Crystal record: Ba3FeO4F (I4/mcm)

The starting structure is that of Sr3GaO4F (I4/mcm), with Ga replaced by Fe, and Sr replaced by Ba.

VASP relaxed the atoms and the lattice in PBE+U, with PBE PAW potentials (O, F, Fe_pv, Ba_sv_GW), a 520 eV cutoff, Gaussian smearing of 0.05 eV, U = 5.3 eV on Fe d and 4×4×4 k-points along the computed cell's own vectors. r2SCAN was run once at that geometry, with no U, from the same starting spins. The spins are collinear and spin–orbit coupling is left out, so no moment has an orbital part. An atom's moment is the part within a sphere round it, so the atoms' moments needn't add up to the cell's. In a test, such moments on V to Ni lay typically 0.2 to 0.4 μB from measured ordered moments. In a test, a search of spin orders like the one below ended with antiparallel spins for three in four known antiferromagnets, and with parallel ones for seven in eight ferromagnets.

Computing times, on virtual CPUs of a shared server
Method | k-points | Work | Runs | Total CPU time
PBE+U (VASP) | 4×4×4 | 1 cell of 18 atoms, relaxed | 4 | 2.5 h
r2SCAN (VASP) | 4×4×4 | 1 cell of 18 atoms, fixed geometry | 1 | 79 min
A total includes any relaxation, mostly from another method's geometry, and further runs for band edges, spin states, other properties or references, whose cells and meshes can differ.

The PBE+U formation energy is against the pure elements, each relaxed by the same method but with no U on Fe. It includes the fitted corrections of Wang et al. (2021) that the Materials Project uses: −0.687 eV for each O, −0.462 eV for each F and −2.256 eV for each Fe. In a test on known compounds, such values lay typically 0.05 eV per atom from measured enthalpies, and over 0.18 in one case of ten. It doesn't show whether the crystal is stable against other compounds.

The crystal is tetragonal (I4/mcm). Its 18-atom cell in extended XYZ format, in Å:
18
Lattice="-3.6444 3.6444 5.9612 3.6444 -3.6444 5.9612 3.6444 3.6444 -5.9612" pbc="T T T"
O -1.042 2.602 1.759
O 2.602 -1.042 4.202
O 4.687 1.042 4.202
O -1.042 4.687 4.202
O 1.042 2.602 4.202
O 4.687 -1.042 1.759
O 2.602 1.042 1.759
O 1.042 4.687 1.759
F 0 0 5.961
F 0 0 0
Fe 0 3.644 2.981
Fe 3.644 0 2.981
Ba -1.224 2.42 5.961
Ba 1.224 2.42 0
Ba 2.42 1.224 5.961
Ba 4.869 1.224 0
Ba 0 0 2.981
Ba 0 0 8.942

Spin moments in μB, in the same order of atoms:
PBE+U: 0.15 −0.15 −0.15 0.15 0.15 −0.15 −0.15 0.15 0.00 0.00 4.14 −4.14 0.00 0.00 0.00 0.00 0.00 0.00
r2SCAN: 0.20 −0.20 −0.20 0.20 0.20 −0.20 −0.20 0.20 0.00 0.00 3.91 −3.91 0.00 0.00 0.00 0.00 0.00 0.00

Property | Method and value
Net spin moment of the 18-atom cell | PBE+U gives 0.00 μB, r2SCAN gives 0.00 μB
Formation energy | PBE+U gives −2.882 eV/atom
Volume | PBE+U gives 17.59 Å³ per atom

In PBE+U the state given has antiparallel spins that cancel, and a gap at the computed k-points. Its spins started with sizes of 5 μB on Fe. The crystal was first relaxed from a start with parallel spins, and one other pattern of signs was then tried at that geometry. That lay 2 meV per atom of Fe below the first state, so it was relaxed in its turn and is the one given. The first had parallel spins, with a net moment of 10.00 μB for this cell. So small a difference leaves the true order open. The relaxation kept the symmetry of the atoms and their starting spins. Any distortions of under 0.02 Å were then averaged out.